Crystal record: DyFe9Pb2 (P4/mbm)

The starting structure is that of TbNi9In2 (P4/mbm), with Tb replaced by Dy, Ni replaced by Fe, and In replaced by Pb.

VASP relaxed the atoms and the lattice in PBE, with PBE PAW potentials (Fe_pv, Dy_3, Pb_d), a 520 eV cutoff, Gaussian smearing of 0.1 eV and 3×3×5 k-points along the computed cell's own vectors. The spins are collinear and spin–orbit coupling is left out, so no moment has an orbital part. An atom's moment is the part within a sphere round it, so the atoms' moments needn't add up to the cell's. In a test, such moments on V to Ni lay typically 0.2 to 0.4 μB from measured ordered moments.

Computing times, on virtual CPUs of a shared server
Method | k-points | Work | Runs | Total CPU time
PBE (VASP) | 3×3×5 | 1 cell of 24 atoms, relaxed | 3 | 1.7 h
A total includes any relaxation, mostly from another method's geometry, and further runs for band edges, spin states, other properties or references, whose cells and meshes can differ.

The 4f electrons of Dy are frozen in the core, as in Dy³⁺, so no computed moment includes theirs. By Hund's rules the free ion has 10 μB, from spin and orbit together, and a crystal's field can lower that. The PBE formation energy is against the pure elements, each relaxed by the same method, and has no fitted corrections. In a test on known compounds, such values lay typically 0.05 eV per atom from measured enthalpies, and over 0.18 in one case of ten.

The crystal is tetragonal (P4/mbm). Its 24-atom cell in JSON:
{"lattice_angstrom": [[8.383, 0.0, 0.0], [0.0, 8.383, 0.0], [0.0, 0.0, 5.1754]], "species": ["Fe", "Fe", "Fe", "Fe", "Fe", "Fe", "Fe", "Fe", "Fe", "Fe", "Fe", "Fe", "Fe", "Fe", "Fe", "Fe", "Fe", "Fe", "Dy", "Dy", "Pb", "Pb", "Pb", "Pb"], "fractional": [[0.0, 0.5, 0.5], [0.5, 0.0, 0.5], [0.5694, 0.7078, 0.5], [0.4306, 0.2922, 0.5], [0.9306, 0.2078, 0.5], [0.0694, 0.7922, 0.5], [0.7078, 0.4306, 0.5], [0.2922, 0.5694, 0.5], [0.2078, 0.0694, 0.5], [0.7922, 0.9306, 0.5], [0.3276, 0.8276, 0.7423], [0.6724, 0.1724, 0.7423], [0.1724, 0.3276, 0.7423], [0.8276, 0.6724, 0.7423], [0.6724, 0.1724, 0.2577], [0.3276, 0.8276, 0.2577], [0.8276, 0.6724, 0.2577], [0.1724, 0.3276, 0.2577], [0.5, 0.5, 0.0], [0.0, 0.0, 0.0], [0.131, 0.631, 0.0], [0.869, 0.369, 0.0], [0.369, 0.131, 0.0], [0.631, 0.869, 0.0]]}

Spin moments in μB, without the 4f electrons of Dy, in the same order of atoms:
PBE: 2.21 2.21 2.54 2.54 2.54 2.54 2.54 2.54 2.54 2.54 2.22 2.22 2.22 2.22 2.22 2.22 2.22 2.22 −0.45 −0.45 −0.08 −0.08 −0.08 −0.08

Net spin moment of the 24-atom cell, without the 4f electrons of Dy: PBE gives 40.62 μB
Formation energy: PBE gives 0.162 eV/atom
Volume: PBE gives 15.15 Å³ per atom

In PBE the state given has antiparallel spins that don't cancel, and no gap or one of under 0.1 eV. Its spins started with sizes of 3 μB on Fe. The crystal was relaxed from a start with parallel spins. No other order was tried, so the true one is left open. The relaxation kept the symmetry of the atoms and their starting spins. Any distortions of under 0.02 Å were then averaged out.

As the formation energy is positive, the crystal is unstable against its elements in this method.